Relaxed structures from a DFT study of H on N's site in Si2CN4 (Aea2)

They can include metastable forms and reference structures, such as a clean host or a free molecule. Learned potentials proposed many of the starting structures, and made any amorphous part.

A periodic cell (C24HN95Si48, charge +2), relaxed in r2SCAN:
168
Lattice="0 -13.9259 0 0 0 -14.5487 10.9346 -6.963 -7.2743" pbc="T T T"
N 10.199 -17.057 -21.041
Si 7.66 -18.077 -19.397
Si 8.726 -9.784 -19.378
Si 10.378 -16.722 -19.324
C 8.217 -6.961 -19.173
N 8.089 -5.763 -19.154
N 10.8 -15.112 -19.13
N 8.369 -8.156 -19.148
N 7.516 -10.762 -18.653
N 10.255 -10.132 -18.658
N 8.865 -17.097 -18.637
Si 8.714 -16.754 -16.951
Si 7.684 -11.125 -16.975
Si 4.963 -9.8 -16.993
Si 10.413 -9.788 -16.97
Si 5.996 -4.169 -16.976
N 8.342 -15.136 -16.683
C 8.197 -13.94 -16.723
N 8.052 -12.744 -16.704
N 5.284 -8.175 -16.694
N 10.789 -8.168 -16.71
C 5.45 -6.981 -16.732
N 5.606 -5.787 -16.703
N 7.508 -17.743 -16.225
N 10.243 -17.11 -16.229
N 6.17 -10.761 -16.23
N 3.45 -10.198 -16.228
N 8.897 -10.147 -16.232
N 4.786 -3.184 -16.226
C 0.426 -14.151 -14.819
Si 10.402 -16.747 -14.551
Si 6.028 -11.121 -14.554
Si 0.636 -10.459 -14.59
Si 8.741 -9.789 -14.555
Si 3.368 -9.736 -14.579
Si 2.228 -4.109 -14.565
Si 7.667 -18.096 -14.549
Si 4.954 -16.745 -14.549
N 2.892 -8.134 -14.386
C 2.751 -6.933 -14.387
N 5.315 -15.121 -14.287
N 10.776 -15.128 -14.277
C 5.471 -13.927 -14.313
C 10.93 -13.933 -14.308
N 5.609 -12.73 -14.28
N 8.35 -8.175 -14.275
C 8.195 -6.98 -14.304
N 8.039 -5.786 -14.268
N 2.579 -5.745 -14.343
N 6.152 -17.727 -13.8
N 8.881 -17.11 -13.815
N 7.536 -10.774 -13.806
N 2.07 -10.636 -13.795
N 4.821 -10.129 -13.797
N 10.261 -10.136 -13.811
N 0.704 -3.762 -13.795
N 3.425 -3.154 -13.801
Si 8.712 -16.746 -12.149
N 2.517 -12.736 -12.066
Si 2.195 -11.088 -12.111
Si 7.678 -11.122 -12.129
Si 4.953 -9.786 -12.11
Si 10.405 -9.777 -12.141
Si 5.994 -4.155 -12.124
Si 0.546 -4.135 -12.104
Si 3.279 -2.813 -12.117
C 2.711 -13.924 -11.966
N 2.875 -15.111 -11.857
C 8.195 -13.935 -11.879
C 0.008 -6.951 -11.889
C 5.453 -6.966 -11.87
C 10.913 -6.96 -11.87
N 0.159 -5.759 -11.885
N 8.343 -15.132 -11.846
N 8.05 -12.74 -11.842
N 5.29 -8.161 -11.841
N 10.771 -8.156 -11.833
N 5.61 -5.773 -11.838
N 7.516 -17.73 -11.384
N 10.242 -17.087 -11.399
N 0.675 -10.752 -11.376
N 6.163 -10.76 -11.375
N 3.429 -10.164 -11.371
N 8.891 -10.139 -11.384
N 2.059 -3.783 -11.377
N 4.79 -3.166 -11.377
Si 10.335 -16.669 -9.758
Si 7.666 -18.08 -9.71
Si 4.944 -16.749 -9.696
Si 0.527 -11.12 -9.687
Si 5.99 -11.119 -9.701
Si 3.263 -9.788 -9.692
Si 8.71 -9.779 -9.72
Si 2.215 -4.153 -9.696
C 10.933 -13.887 -9.451
C 2.738 -6.971 -9.471
C 8.236 -6.956 -9.452
C 0.007 -0.011 -9.465
N 5.336 -15.133 -9.415
N 10.741 -15.078 -9.401
C 5.484 -13.937 -9.449
N 0.163 -12.742 -9.444
N 5.635 -12.741 -9.42
N 2.885 -8.167 -9.442
N 8.386 -8.152 -9.412
N 2.588 -5.776 -9.446
N 8.12 -5.756 -9.409
N 6.155 -17.741 -8.958
N 8.867 -17.071 -8.96
N 2.045 -10.762 -8.953
N 7.506 -10.74 -8.953
N 10.238 -10.159 -8.966
N 0.693 -3.801 -8.96
N 3.427 -3.178 -8.955
N 4.776 -10.148 -8.949
Si 8.658 -16.713 -7.293
Si 2.198 -11.125 -7.276
Si 7.639 -11.1 -7.283
Si 10.355 -9.953 -7.298
Si 4.922 -9.788 -7.274
Si 0.537 -4.159 -7.281
Si 5.989 -4.167 -7.281
Si 3.267 -2.825 -7.279
N 10.841 -8.159 -7.213
N 2.89 -15.132 -6.996
N 8.338 -15.097 -7
C 2.733 -13.938 -7.029
C 8.197 -13.9 -7.032
N 2.574 -12.743 -6.997
N 8.074 -12.704 -6.999
N 5.31 -8.172 -6.997
C 5.471 -6.979 -7.028
N 0.149 -5.775 -7.002
N 5.64 -5.786 -6.994
N 7.509 -17.717 -6.528
N 0.682 -10.763 -6.528
N 6.142 -10.761 -6.526
N 3.409 -10.147 -6.525
N 8.871 -10.119 -6.527
N 2.057 -3.809 -6.538
N 4.785 -3.188 -6.536
Si 4.946 -16.758 -4.864
Si 0.522 -11.119 -4.859
Si 5.998 -11.128 -4.852
Si 3.263 -9.789 -4.852
Si 2.212 -4.161 -4.867
N 5.333 -15.141 -4.583
C 5.481 -13.946 -4.613
N 5.626 -12.749 -4.576
N 2.867 -8.177 -4.553
C 2.721 -6.979 -4.594
N 2.567 -5.783 -4.562
N 0.12 -12.725 -4.546
N 6.147 -17.741 -4.105
N 2.048 -10.784 -4.097
N 4.782 -10.153 -4.111
N 0.697 -3.778 -4.119
N 3.427 -3.185 -4.114
Si 0.556 -4.122 -2.457
Si 3.3 -2.813 -2.452
Si 2.201 -11.105 -2.43
N 2.998 -15.061 -2.233
C 2.703 -13.903 -2.193
N 0.198 -5.74 -2.143
N 2.297 -12.761 -2.009
N 0.678 -10.625 -1.684
N 2.04 -3.703 -1.678
H 1.006 -13.33 -0.73

A periodic cell (C24HN95Si48), relaxed in r2SCAN:
168
Lattice="0 -13.9259 0 0 0 -14.5487 10.9346 -6.963 -7.2743" pbc="T T T"
N 10.76 -8.216 -21.36
N 10.242 -17.103 -21.075
Si 7.663 -18.103 -19.401
Si 10.402 -16.772 -19.399
Si 8.717 -9.813 -19.387
C 8.165 -7.002 -19.154
N 10.771 -15.148 -19.11
N 8.305 -8.2 -19.117
N 8.008 -5.808 -19.133
N 8.888 -17.142 -18.654
N 10.241 -10.171 -18.654
N 7.508 -10.793 -18.648
Si 8.732 -16.768 -16.982
Si 7.669 -11.132 -16.969
Si 4.946 -9.785 -16.978
Si 10.402 -9.796 -16.98
Si 5.99 -4.148 -16.972
N 8.359 -15.142 -16.724
C 8.2 -13.948 -16.736
N 8.04 -12.754 -16.688
N 5.322 -8.161 -16.706
N 10.771 -8.172 -16.725
C 5.464 -6.965 -16.732
N 5.604 -5.768 -16.694
N 7.509 -17.725 -16.227
N 10.249 -17.12 -16.235
N 6.158 -10.757 -16.224
N 8.889 -10.158 -16.228
N 3.435 -10.144 -16.231
N 4.779 -3.167 -16.225
Si 7.664 -18.075 -14.55
Si 10.402 -16.749 -14.562
Si 0.539 -11.08 -14.579
Si 3.276 -9.782 -14.556
Si 8.734 -9.784 -14.555
Si 2.215 -4.148 -14.555
Si 4.933 -16.738 -14.547
H 0.238 -12.504 -14.465
Si 6.003 -11.107 -14.545
N 5.308 -15.117 -14.273
N 10.771 -15.121 -14.303
C 5.468 -13.923 -14.304
C 10.93 -13.927 -14.32
N 5.63 -12.729 -14.273
N 2.915 -8.153 -14.305
N 8.359 -8.159 -14.297
C 2.764 -6.96 -14.336
C 8.197 -6.965 -14.317
N 2.618 -5.764 -14.309
N 8.035 -5.772 -14.275
N 6.149 -17.711 -13.802
N 8.886 -17.104 -13.811
N 2.052 -10.734 -13.805
N 7.517 -10.746 -13.797
N 4.786 -10.137 -13.8
N 10.248 -10.136 -13.8
N 0.688 -3.836 -13.802
N 3.414 -3.165 -13.798
C 0.007 -0.414 -13.274
Si 8.727 -16.735 -12.138
Si 2.214 -11.111 -12.134
Si 7.674 -11.098 -12.12
Si 4.937 -9.776 -12.125
Si 10.399 -9.764 -12.127
Si 0.536 -4.176 -12.115
Si 5.998 -4.14 -12.125
Si 3.261 -2.813 -12.119
C 10.917 -20.868 -11.885
N 8.341 -15.113 -11.878
C 2.762 -13.92 -11.885
C 8.197 -13.917 -11.894
N 2.648 -12.721 -11.877
N 8.053 -12.721 -11.85
N 5.321 -8.154 -11.86
N 10.76 -8.137 -11.86
C 0.006 -6.993 -11.868
C 5.474 -6.959 -11.887
N 5.629 -5.764 -11.851
N 2.892 -15.118 -11.832
N 0.177 -5.799 -11.838
N 7.515 -17.704 -11.38
N 10.245 -17.074 -11.388
N 0.693 -10.776 -11.385
N 6.156 -10.745 -11.377
N 3.419 -10.125 -11.379
N 8.89 -10.128 -11.366
N 2.047 -3.791 -11.374
N 4.779 -3.174 -11.375
Si 7.671 -18.061 -9.705
Si 4.936 -16.743 -9.7
Si 10.392 -16.705 -9.714
Si 0.537 -11.127 -9.706
Si 5.999 -11.107 -9.704
Si 3.264 -9.781 -9.701
Si 8.725 -9.766 -9.692
Si 2.205 -4.147 -9.697
N 10.702 -15.066 -9.457
C 5.471 -13.926 -9.461
C 10.887 -13.877 -9.468
C 2.738 -6.965 -9.454
C 8.194 -6.954 -9.454
C 0.003 -0.015 -9.476
N 5.313 -15.12 -9.426
N 0.169 -12.749 -9.425
N 5.631 -12.732 -9.433
N 2.891 -8.16 -9.417
N 8.33 -8.152 -9.41
N 2.586 -5.769 -9.428
N 8.051 -5.759 -9.436
N 6.155 -17.712 -8.954
N 8.888 -17.097 -8.954
N 2.049 -10.756 -8.956
N 7.516 -10.753 -8.952
N 4.782 -10.141 -8.954
N 0.688 -3.794 -8.951
N 3.421 -3.174 -8.95
N 10.254 -10.095 -8.941
Si 8.727 -16.758 -7.273
Si 2.201 -11.108 -7.278
Si 7.651 -11.13 -7.28
Si 10.385 -9.859 -7.255
Si 4.934 -9.786 -7.278
Si 5.996 -4.153 -7.28
Si 0.531 -4.146 -7.273
Si 3.266 -2.818 -7.274
N 2.895 -15.12 -7.001
N 8.331 -15.141 -6.994
C 2.736 -13.925 -7.033
C 8.177 -13.948 -7.037
N 8.02 -12.753 -7.019
N 2.577 -12.731 -7.002
N 5.318 -8.167 -7.004
C 5.465 -6.971 -7.043
N 0.153 -5.769 -7.002
N 5.61 -5.775 -7.021
N 7.514 -17.737 -6.529
N 6.144 -10.764 -6.528
N 0.685 -10.747 -6.53
N 8.872 -10.177 -6.518
N 3.417 -10.135 -6.531
N 2.046 -3.786 -6.524
N 4.781 -3.183 -6.529
Si 4.939 -16.755 -4.853
Si 0.527 -11.091 -4.852
Si 5.988 -11.122 -4.851
Si 3.269 -9.775 -4.856
Si 2.2 -4.137 -4.847
N 5.318 -15.132 -4.586
C 5.454 -13.936 -4.614
N 0.137 -12.711 -4.575
N 5.589 -12.739 -4.581
N 2.893 -8.151 -4.584
C 2.726 -6.958 -4.609
N 2.556 -5.764 -4.572
N 6.151 -17.726 -4.101
N 2.051 -10.746 -4.114
N 4.785 -10.135 -4.107
N 0.688 -3.758 -4.099
N 3.423 -3.175 -4.102
Si 2.197 -11.083 -2.435
Si 0.533 -4.112 -2.425
Si 3.268 -2.798 -2.429
N 2.905 -15.095 -2.182
C 2.707 -13.906 -2.184
N 2.511 -12.717 -2.134
N 0.127 -5.722 -2.142
N 0.701 -10.662 -1.697
N 2.046 -3.76 -1.675

A periodic cell (C24HN95Si48, charge -2), relaxed in r2SCAN:
168
Lattice="0 -13.9259 0 0 0 -14.5487 10.9346 -6.963 -7.2743" pbc="T T T"
N 10.257 -17.028 -21.089
Si 7.699 -18.055 -19.39
Si 10.395 -16.648 -19.444
Si 8.7 -9.771 -19.418
C 10.886 -13.804 -19.244
N 8.241 -8.158 -19.173
C 8.168 -6.954 -19.157
N 10.712 -14.995 -19.133
N 8.075 -5.753 -19.068
N 6.168 -17.708 -18.645
N 8.895 -17.055 -18.641
N 7.507 -10.751 -18.641
N 10.223 -10.055 -18.648
Si 8.739 -16.716 -16.968
Si 7.666 -11.082 -16.966
Si 4.942 -9.749 -16.986
Si 10.389 -9.721 -16.975
Si 6.005 -4.115 -16.967
C 10.921 -20.829 -16.757
N 5.384 -8.129 -16.782
C 5.496 -6.931 -16.754
N 8.355 -15.092 -16.683
C 8.201 -13.898 -16.711
N 8.046 -12.703 -16.672
N 10.746 -8.096 -16.672
N 5.614 -5.732 -16.669
N 7.521 -17.686 -16.217
N 10.247 -17.068 -16.204
N 6.15 -10.725 -16.227
N 3.429 -10.051 -16.233
N 8.882 -10.106 -16.222
N 4.792 -3.133 -16.231
Si 4.957 -16.709 -14.551
Si 3.27 -9.659 -14.555
Si 7.671 -18.059 -14.541
Si 10.4 -16.741 -14.52
Si 0.525 -11.351 -14.487
Si 5.979 -11.063 -14.548
Si 8.729 -9.78 -14.536
Si 2.164 -4.009 -14.548
N 3.046 -7.978 -14.376
N 5.363 -15.085 -14.31
C 5.464 -13.883 -14.323
N 5.569 -12.683 -14.278
N 8.355 -8.158 -14.251
C 8.189 -6.965 -14.307
C 2.726 -6.817 -14.318
N 8.021 -5.772 -14.315
N 10.767 -15.11 -14.243
N 2.414 -5.652 -14.207
N 6.161 -17.689 -13.793
N 8.893 -17.116 -13.773
N 7.513 -10.763 -13.811
N 2.061 -10.571 -13.796
N 4.799 -10.056 -13.808
N 10.25 -10.147 -13.808
N 0.679 -3.499 -13.821
N 3.438 -3.103 -13.804
Si 2.188 -11.006 -12.165
Si 0.513 -4.001 -12.181
Si 8.723 -16.808 -12.074
Si 7.669 -11.144 -12.133
Si 4.952 -9.766 -12.117
Si 10.398 -9.813 -12.118
Si 6.006 -4.158 -12.114
Si 3.291 -2.735 -12.124
N 0.116 -5.644 -12.026
N 2.982 -15.023 -11.855
C 8.159 -13.987 -11.894
C 2.746 -13.836 -11.907
N 7.999 -12.792 -11.917
N 2.525 -12.654 -11.889
N 10.778 -8.185 -11.862
C 5.453 -6.963 -11.883
N 5.525 -5.762 -11.928
N 8.311 -15.182 -11.822
N 5.344 -8.16 -11.802
N 7.526 -17.812 -11.354
N 10.255 -17.136 -11.364
N 6.149 -10.78 -11.393
N 0.693 -10.615 -11.374
N 8.896 -10.208 -11.391
N 3.436 -10.107 -11.367
N 2.032 -3.681 -11.401
N 4.797 -3.159 -11.378
Si 4.98 -16.779 -9.692
Si 10.41 -16.801 -9.666
Si 5.992 -11.129 -9.712
Si 0.533 -11.036 -9.724
Si 3.278 -9.755 -9.7
Si 8.706 -9.761 -9.711
Si 2.191 -4.1 -9.741
Si 7.712 -18.271 -9.65
C 5.458 -13.952 -9.462
N 0.16 -12.675 -9.502
N 5.552 -12.749 -9.467
N 8.278 -8.19 -9.545
C 2.724 -6.934 -9.504
N 2.515 -5.746 -9.538
N 5.353 -15.153 -9.393
N 10.738 -15.145 -9.449
N 2.922 -8.121 -9.413
N 8.035 -5.892 -9.279
N 6.161 -17.78 -8.951
N 8.88 -17.145 -8.965
N 7.504 -10.808 -8.967
N 2.042 -10.706 -8.951
N 10.234 -10.235 -8.992
N 4.782 -10.148 -8.951
N 0.685 -3.732 -8.967
N 3.434 -3.184 -8.966
C 8.539 -7.059 -8.948
C 9.463 -7.053 -7.711
Si 10.282 -9.678 -7.369
Si 8.752 -16.775 -7.295
Si 7.648 -11.152 -7.29
Si 2.199 -11.096 -7.284
Si 4.941 -9.79 -7.277
Si 6.022 -4.175 -7.275
Si 0.54 -4.124 -7.296
Si 3.287 -2.821 -7.293
N 10.163 -7.993 -7.222
H 9.493 -6.07 -7.223
N 8.253 -15.166 -7.064
C 8.12 -13.973 -7.062
C 2.749 -13.922 -7.07
N 2.577 -12.728 -7.052
N 0.186 -5.762 -7.068
N 2.922 -15.114 -7.033
N 7.965 -12.777 -6.992
N 5.316 -8.171 -6.997
C 0.008 -6.955 -7.046
C 5.469 -6.976 -7.009
N 5.602 -5.78 -6.936
N 7.526 -17.736 -6.514
N 0.691 -10.751 -6.517
N 6.138 -10.774 -6.525
N 8.863 -10.219 -6.513
N 3.419 -10.138 -6.529
N 2.055 -3.772 -6.544
N 4.795 -3.185 -6.535
Si 4.955 -16.748 -4.863
Si 3.267 -9.78 -4.852
Si 2.22 -4.132 -4.867
Si 0.546 -11.123 -4.832
Si 5.995 -11.109 -4.847
N 5.331 -15.121 -4.605
C 5.474 -13.925 -4.612
N 0.213 -12.765 -4.608
N 5.616 -12.73 -4.555
N 2.903 -8.148 -4.594
C 2.766 -6.951 -4.64
N 2.637 -5.752 -4.632
C 0.017 -0.029 -4.616
N 2.063 -10.745 -4.101
N 4.785 -10.13 -4.108
N 0.706 -3.81 -4.12
N 3.434 -3.157 -4.112
Si 2.208 -11.057 -2.401
Si 0.55 -4.178 -2.438
Si 3.273 -2.774 -2.437
N 2.917 -15.072 -2.182
C 2.798 -13.869 -2.2
N 2.706 -12.67 -2.172
C 0.05 -7.006 -2.206
N 0.312 -5.826 -2.19
N 0.712 -10.756 -1.67
N 2.056 -3.735 -1.692

A periodic cell (C24HN95Si48, charge -1, atomic moments summing to 0.5 μB), relaxed in r2SCAN:
168
Lattice="0 -13.9259 0 0 0 -14.5487 10.9346 -6.963 -7.2743" pbc="T T T"
C 10.696 -20.291 -21.539
N 10.243 -17.317 -21.079
H 9.746 -20.072 -21.03
Si 10.442 -16.783 -19.454
Si 7.678 -18.005 -19.406
Si 8.754 -9.694 -19.41
N 10.835 -15.125 -19.312
C 8.207 -6.898 -19.104
N 8.007 -5.71 -19.125
N 8.401 -8.085 -19.011
N 8.915 -17.058 -18.66
N 7.533 -10.688 -18.663
N 10.245 -10.117 -18.64
Si 8.761 -16.714 -16.982
Si 7.669 -11.072 -16.991
Si 4.907 -9.784 -16.962
Si 10.406 -9.775 -16.97
Si 6.024 -4.136 -16.985
C 8.22 -13.895 -16.757
N 8.4 -15.087 -16.704
N 8.043 -12.703 -16.749
N 10.804 -8.158 -16.674
N 5.253 -8.148 -16.694
C 5.469 -6.963 -16.749
N 5.687 -5.776 -16.748
N 7.535 -17.679 -16.231
N 10.267 -17.089 -16.22
N 6.149 -10.737 -16.231
N 3.391 -10.167 -16.223
N 8.886 -10.121 -16.22
N 4.786 -3.212 -16.225
Si 7.694 -18.053 -14.554
Si 4.938 -16.776 -14.552
Si 0.448 -11.533 -14.556
Si 5.977 -11.113 -14.557
Si 10.422 -16.744 -14.542
Si 3.174 -9.858 -14.537
Si 8.719 -9.775 -14.545
Si 2.144 -4.144 -14.546
N 0.017 -0.732 -14.511
N 5.283 -15.139 -14.289
N 10.791 -15.121 -14.273
C 5.455 -13.945 -14.328
N 5.634 -12.752 -14.31
N 2.763 -8.219 -14.255
N 8.357 -8.147 -14.275
C 2.574 -7.02 -14.292
C 8.215 -6.951 -14.322
N 2.374 -5.824 -14.272
N 8.075 -5.754 -14.31
N 6.18 -17.713 -13.8
N 8.911 -17.098 -13.787
N 2.017 -10.95 -13.829
N 7.49 -10.733 -13.8
N 4.737 -10.165 -13.811
N 10.233 -10.146 -13.799
N 0.691 -3.557 -13.816
N 3.445 -3.271 -13.804
Si 0.498 -4.089 -12.192
Si 8.757 -16.73 -12.108
Si 2.189 -11.194 -12.134
Si 7.67 -11.089 -12.122
Si 4.916 -9.808 -12.137
Si 10.407 -9.783 -12.121
C 0 -6.955 -12.062
Si 6.019 -4.156 -12.124
Si 3.253 -2.878 -12.142
N 0.1 -5.748 -12.047
N 2.889 -15.178 -11.895
N 8.384 -15.102 -11.86
C 2.711 -13.988 -11.857
C 8.22 -13.908 -11.896
N 8.055 -12.715 -11.879
N 5.265 -8.171 -11.883
N 10.791 -8.158 -11.888
C 5.471 -6.983 -11.907
N 5.676 -5.794 -11.876
N 2.548 -12.798 -11.735
N 7.523 -17.689 -11.371
N 10.271 -17.088 -11.356
N 0.7 -10.759 -11.365
N 6.156 -10.745 -11.37
N 3.41 -10.196 -11.391
N 8.89 -10.123 -11.375
N 2.025 -3.832 -11.39
N 4.772 -3.217 -11.381
Si 7.681 -18.022 -9.689
Si 10.454 -16.764 -9.659
Si 4.916 -16.746 -9.713
Si 0.538 -11.108 -9.695
Si 6.041 -11.1 -9.685
Si 3.274 -9.816 -9.717
Si 8.758 -9.717 -9.697
Si 2.18 -4.173 -9.713
N 5.249 -15.107 -9.472
C 5.473 -13.92 -9.474
N 2.9 -8.184 -9.472
N 8.28 -8.109 -9.505
C 2.722 -6.992 -9.484
C 8.18 -6.91 -9.475
N 10.901 -15.13 -9.409
C 0.004 -13.924 -9.439
N 0.138 -12.725 -9.405
N 5.696 -12.736 -9.42
N 2.541 -5.801 -9.432
N 8.049 -5.713 -9.403
N 6.155 -17.673 -8.952
N 8.895 -17.041 -8.956
N 4.793 -10.15 -8.957
N 3.406 -3.208 -8.958
N 2.057 -10.765 -8.944
N 7.559 -10.717 -8.948
N 10.286 -9.975 -8.949
N 0.676 -3.798 -8.948
Si 8.789 -16.731 -7.268
Si 2.223 -11.113 -7.269
Si 7.777 -11.017 -7.261
Si 4.966 -9.775 -7.283
Si 10.5 -9.305 -7.297
Si 0.52 -4.145 -7.271
Si 6.004 -4.111 -7.278
Si 3.247 -2.835 -7.282
C 5.483 -6.941 -7.054
N 2.863 -15.135 -7.037
N 8.556 -15.057 -6.985
C 2.724 -13.938 -7.049
C 8.363 -13.859 -7.01
N 2.583 -12.742 -7.003
N 8.179 -12.661 -6.98
N 5.303 -8.134 -7.034
C 0.004 -6.963 -7.032
N 0.151 -5.769 -7.004
N 5.658 -5.748 -7.016
N 8.932 -9.932 -6.55
N 7.499 -17.624 -6.526
N 0.71 -10.743 -6.52
N 6.209 -10.717 -6.536
N 3.454 -10.157 -6.524
N 2.033 -3.794 -6.516
N 4.763 -3.173 -6.529
Si 4.919 -16.724 -4.854
Si 6.03 -11.075 -4.863
Si 0.537 -11.106 -4.842
Si 3.272 -9.801 -4.846
Si 2.187 -4.158 -4.835
N 5.257 -15.086 -4.614
C 5.465 -13.897 -4.637
N 0.144 -12.729 -4.606
N 5.672 -12.71 -4.605
N 2.874 -8.178 -4.6
C 2.716 -6.983 -4.62
N 2.558 -5.788 -4.588
C 0 0.001 -4.63
N 6.164 -17.654 -4.101
N 2.058 -10.777 -4.098
N 4.788 -10.138 -4.098
N 0.675 -3.796 -4.085
N 3.419 -3.198 -4.098
Si 2.185 -11.162 -2.417
Si 0.485 -4.106 -2.385
Si 3.263 -2.862 -2.417
N 2.915 -15.164 -2.152
C 2.745 -13.973 -2.177
N 2.607 -12.776 -2.159
C -0.001 -6.953 -2.161
N 0.032 -5.74 -2.136
N 0.661 -10.886 -1.669
N 2.045 -3.838 -1.686

A periodic cell (C24HN95Si48, charge +1, atomic moments summing to 0.5 μB), relaxed in r2SCAN:
168
Lattice="0 -13.9259 0 0 0 -14.5487 10.9346 -6.963 -7.2743" pbc="T T T"
N 10.729 -7.952 -21.679
N 10.219 -17.158 -21.057
Si 7.665 -18.045 -19.402
Si 10.399 -16.736 -19.372
Si 8.723 -9.746 -19.381
N 10.795 -15.107 -19.211
C 10.93 -13.907 -19.241
C 8.211 -6.935 -19.157
N 8.073 -5.739 -19.182
N 8.358 -8.129 -19.077
N 7.514 -10.738 -18.656
N 8.882 -17.078 -18.644
N 10.24 -10.121 -18.647
Si 8.725 -16.736 -16.961
Si 7.667 -11.105 -16.978
Si 4.935 -9.786 -16.975
Si 10.4 -9.777 -16.965
Si 6.003 -4.155 -16.978
N 8.348 -15.117 -16.692
C 8.194 -13.922 -16.733
N 8.041 -12.727 -16.714
N 5.285 -8.164 -16.687
N 10.779 -8.157 -16.69
C 5.459 -6.972 -16.733
C 10.931 -6.962 -16.722
N 5.629 -5.779 -16.715
N 7.515 -17.721 -16.226
N 10.246 -17.093 -16.224
N 6.149 -10.756 -16.227
N 3.413 -10.159 -16.223
N 8.882 -10.137 -16.226
N 4.785 -3.191 -16.227
Si 4.941 -16.76 -14.551
Si 5.994 -11.12 -14.552
Si 0.558 -10.973 -14.566
Si 3.279 -9.779 -14.553
Si 2.188 -4.137 -14.555
Si 7.672 -18.081 -14.549
Si 10.402 -16.74 -14.546
Si 8.722 -9.786 -14.549
N 5.291 -15.131 -14.28
N 10.777 -15.121 -14.271
C 5.45 -13.936 -14.312
C 10.933 -13.927 -14.304
N 5.6 -12.74 -14.284
N 2.828 -8.175 -14.282
N 8.343 -8.166 -14.273
C 2.651 -6.978 -14.311
C 8.196 -6.971 -14.307
N 2.452 -5.789 -14.285
N 8.048 -5.775 -14.277
N 6.16 -17.72 -13.798
N 8.886 -17.105 -13.803
N 2.051 -10.783 -13.795
N 7.507 -10.763 -13.804
N 4.778 -10.141 -13.799
N 10.242 -10.14 -13.805
N 0.693 -3.663 -13.798
N 3.431 -3.218 -13.803
Si 8.722 -16.743 -12.132
Si 2.2 -11.123 -12.096
Si 7.663 -11.114 -12.128
Si 4.936 -9.784 -12.12
Si 10.395 -9.777 -12.133
Si 0.521 -4.109 -12.132
Si 5.997 -4.149 -12.123
Si 3.264 -2.837 -12.133
N 0.132 -5.747 -11.958
C 10.925 -20.881 -11.883
N 2.863 -15.135 -11.915
N 8.349 -15.123 -11.85
C 2.713 -13.942 -11.904
C 8.194 -13.928 -11.884
N 8.04 -12.734 -11.852
N 5.295 -8.159 -11.859
N 10.755 -8.147 -11.866
C 5.46 -6.965 -11.882
N 2.552 -12.747 -11.845
N 5.622 -5.771 -11.844
N 7.514 -17.717 -11.373
N 10.242 -17.094 -11.381
N 6.151 -10.753 -11.371
N 0.681 -10.747 -11.368
N 3.416 -10.146 -11.375
N 8.882 -10.141 -11.382
N 2.039 -3.791 -11.379
N 4.776 -3.176 -11.379
Si 7.667 -18.055 -9.697
Si 4.929 -16.742 -9.703
Si 10.383 -16.712 -9.72
Si 0.526 -11.109 -9.685
Si 5.999 -11.109 -9.693
Si 3.264 -9.78 -9.695
Si 8.717 -9.762 -9.717
Si 2.197 -4.147 -9.7
C 5.475 -13.927 -9.455
C 10.931 -13.908 -9.452
N 8.324 -8.137 -9.47
C 2.731 -6.964 -9.465
C 8.198 -6.939 -9.468
N 5.311 -15.121 -9.434
N 10.813 -15.11 -9.416
N 0.148 -12.729 -9.422
N 5.643 -12.733 -9.414
N 2.887 -8.158 -9.436
N 2.574 -5.769 -9.435
N 8.106 -5.737 -9.389
N 6.148 -17.714 -8.955
N 8.878 -17.06 -8.955
N 10.248 -10.086 -8.96
N 0.68 -3.793 -8.953
N 3.413 -3.172 -8.955
N 2.045 -10.749 -8.948
N 7.519 -10.733 -8.949
N 4.781 -10.138 -8.95
Si 8.707 -16.711 -7.282
Si 2.206 -11.106 -7.271
Si 7.683 -11.07 -7.271
Si 4.939 -9.773 -7.275
Si 10.389 -9.725 -7.291
Si 0.526 -4.148 -7.276
Si 5.989 -4.137 -7.277
Si 3.256 -2.813 -7.278
N 2.884 -15.117 -7.007
N 8.444 -15.073 -6.99
C 2.733 -13.922 -7.034
C 8.274 -13.877 -7.017
N 2.582 -12.726 -6.996
N 8.123 -12.681 -6.984
N 5.319 -8.151 -7.007
C 5.479 -6.957 -7.033
N 0.156 -5.769 -6.999
N 5.645 -5.763 -6.998
N 7.497 -17.664 -6.526
N 0.685 -10.753 -6.526
N 6.162 -10.743 -6.528
N 3.422 -10.13 -6.527
N 8.885 -10.046 -6.531
N 2.039 -3.782 -6.528
N 4.77 -3.175 -6.528
Si 4.931 -16.739 -4.853
Si 0.528 -11.104 -4.853
Si 5.998 -11.104 -4.853
Si 3.266 -9.769 -4.853
Si 2.198 -4.138 -4.853
N 5.314 -15.118 -4.585
C 5.472 -13.924 -4.617
N 5.63 -12.729 -4.588
N 2.888 -8.149 -4.576
C 2.729 -6.954 -4.606
N 2.568 -5.76 -4.572
N 0.161 -12.724 -4.544
N 6.151 -17.71 -4.104
N 2.043 -10.74 -4.102
N 4.777 -10.138 -4.101
N 0.682 -3.773 -4.103
N 3.416 -3.168 -4.102
Si 2.208 -11.117 -2.442
Si 0.522 -4.126 -2.432
Si 3.275 -2.83 -2.425
C 2.733 -13.937 -2.183
N 2.507 -12.751 -2.157
N 2.915 -15.125 -2.127
N 0.117 -5.746 -2.147
N 0.666 -10.762 -1.687
N 2.039 -3.783 -1.682
H 0.098 -13.535 -1.444
C 0.009 -13.866 -0.401
